Relaxed structures: Ge7Si3

One point defect at a time was put into Ge7Si3: Si vacancy (next to 2 Ge and 2 Si); Ge vacancy (site 2 of 4); Ge vacancy (site 4 of 4). The perfect cell has 30 atoms. Its lattice was held, and the atoms relaxed.

Ge7Si3 (Imm2), relaxed in PBEsol (GPAW):
{"group": "Imm2", "cell": {"a": 3.97, "b": 19.814, "c": 5.601}, "sites": [["Ge", "2b", 0, 0.5, 0.0088], ["Ge", "4d", 0, 0.197, 0.7534], ["Ge", "4d", 0, 0.2999, 0.9982], ["Ge", "4d", 0, 0.4009, 0.7433], ["Si", "2a", 0, 0, 0.7549], ["Si", "4d", 0, 0.0971, 0.998]]}

A neutral Si vacancy (next to 2 Ge and 2 Si) in Ge7Si3 (Imm2), 30-atom cell, relaxed in PBEsol (GPAW):
29
Lattice="-3.9701 0 -5.6013 -7.9401 0 5.6013 1.985 9.9072 2.8007" pbc="T T T"
Ge -3.918 1.838 -4.181
Si -5.952 1.896 -2.831
Ge -1.974 5.921 -2.712
Si -1.998 1.344 -2.595
Si -5.899 0 -1.418
Ge -1.962 3.677 -1.448
Ge -5.958 3.879 -1.431
Ge -1.933 8.07 -1.38
Ge -3.722 0 -0.297
Ge -0.314 0 -0.318
Ge -7.918 0 -0.05
Ge -3.955 3.942 0.018
Si -3.967 8.011 -0.03
Ge -7.954 3.935 0.061
Ge 0.011 3.986 0.088
Si -0.013 8.563 0.205
Ge -3.963 1.881 1.364
Ge -7.947 6.023 1.379
Ge -3.973 6.028 1.37
Ge 0.023 6.23 1.352
Ge -8.004 1.898 1.515
Si -5.951 1.878 2.799
Ge -1.97 5.965 2.819
Ge -5.969 5.972 2.862
Si -5.996 0 4.228
Ge -5.962 3.885 4.18
Ge -1.978 8.026 4.165
Ge -6.019 8.009 4.316
Si -3.966 8.029 5.6

A neutral Ge vacancy (site 2 of 4) in Ge7Si3 (Imm2), 30-atom cell, relaxed in PBEsol (GPAW):
29
Lattice="-3.9701 0 -5.6013 -7.9401 0 5.6013 1.985 9.9072 2.8007" pbc="T T T"
Ge -3.952 1.904 -4.244
Si -5.967 1.865 -2.855
Ge -5.963 3.837 -1.461
Ge -1.971 3.873 -1.461
Ge -1.997 7.822 -1.392
Ge -7.934 3.982 0.007
Ge -3.989 3.964 -0.002
Si -4.012 7.844 0.002
Ge -0.031 5.928 1.342
Si -3.986 9.82 1.295
Si 0.021 9.817 1.292
Ge -7.932 1.876 1.365
Ge -3.985 1.908 1.358
Ge -4.294 5.927 1.509
Ge -7.584 5.972 1.523
Ge -9.837 5.874 2.709
Ge -2.104 5.867 2.749
Ge -5.96 9.694 2.734
Ge -1.992 9.82 2.683
Si -9.921 1.866 2.771
Si -5.946 2.005 2.808
Ge -5.904 4.26 4.001
Ge -5.959 7.471 4.045
Ge -2.003 7.866 4.19
Ge -7.88 3.931 5.517
Si -7.912 7.869 5.522
Si -3.995 7.855 5.563
Si -3.978 9.858 6.889
Ge -5.954 9.813 8.316

A neutral Ge vacancy (site 4 of 4) in Ge7Si3 (Imm2), 30-atom cell, relaxed in PBEsol (GPAW):
29
Lattice="-3.9701 0 -5.6013 -7.9401 0 5.6013 1.985 9.9072 2.8007" pbc="T T T"
Ge -3.951 2.095 -4.198
Ge -2.329 5.86 -3.004
Si -5.934 1.96 -2.774
Si -1.973 1.893 -2.748
Ge -5.895 4.032 -1.523
Si -5.962 0.001 -1.419
Ge -1.901 3.962 -1.394
Ge -2.02 7.835 -1.407
Ge -3.975 0.004 -0.017
Ge -7.896 4.007 -0.03
Ge -3.939 4 -0.007
Si -3.998 7.985 -0.006
Ge 0.051 4.413 0.232
Si -0.106 7.607 0.163
Si -0.025 9.759 1.347
Ge -7.936 1.977 1.424
Ge -3.971 2.004 1.446
Ge -8.016 5.981 1.437
Ge -3.871 6.023 1.405
Ge -1.589 6.029 2.531
Si -5.966 1.928 2.845
Ge -5.922 5.919 2.821
Ge -5.981 9.869 2.799
Ge -5.996 3.919 4.243
Ge -2.003 7.879 4.186
Ge -6.047 7.868 4.321
Si -3.992 7.925 5.61
Si -3.979 9.875 6.968
Ge -5.966 9.903 8.377
